Relaxed structures: AlGa3As4

One point defect at a time was put into AlGa3As4: Ga vacancy; Al-on-Ga antisite; As-on-Al antisite. The perfect cell has 32 atoms. Its lattice was held, and the atoms relaxed.

A neutral Ga vacancy in AlGa3As4 (Pm-3m), 32-atom cell, relaxed in PBE (GPAW):
{"group": "I4/mmm", "cell": {"a": 10.751, "c": 10.751}, "sites": [["Al", "8h", 0.2475, 0.2475, 0.5], ["As", "4d", 0, 0.5, 0.25], ["As", "4e", 0, 0, 0.238], ["As", "8f", 0.25, 0.25, 0.25], ["As", "8i", 0, 0.2501, 0], ["As", "8j", 0, 0.2594, 0.5], ["Ga", "2a", 0, 0, 0], ["Ga", "4c", 0, 0.5, 0], ["Ga", "16n", 0, 0.2476, 0.2526]]}

A neutral Al-on-Ga antisite in AlGa3As4 (Pm-3m), 32-atom cell, relaxed in PBE (GPAW):
{"group": "I4/mmm", "cell": {"a": 10.751, "c": 10.751}, "sites": [["Al", "2b", 0, 0, 0.5], ["Al", "8h", 0.25, 0.25, 0], ["As", "4d", 0, 0.5, 0.25], ["As", "4e", 0, 0, 0.2544], ["As", "8f", 0.25, 0.25, 0.25], ["As", "8i", 0, 0.2511, 0], ["As", "8j", 0, 0.2446, 0.5], ["Ga", "2a", 0, 0, 0], ["Ga", "4c", 0, 0.5, 0], ["Ga", "16n", 0, 0.2503, 0.2495]]}

A neutral As-on-Al antisite in AlGa3As4 (Pm-3m), 32-atom cell, relaxed in PBE (GPAW):
{"group": "Im-3m", "cell": {"a": 10.751}, "sites": [["Al", "6b", 0, 0, 0.5], ["As", "2a", 0, 0, 0], ["As", "8c", 0.25, 0.25, 0.25], ["As", "12d", 0, 0.25, 0.5], ["As", "12e", 0, 0, 0.2526], ["Ga", "24h", 0, 0.2494, 0.2494]]}
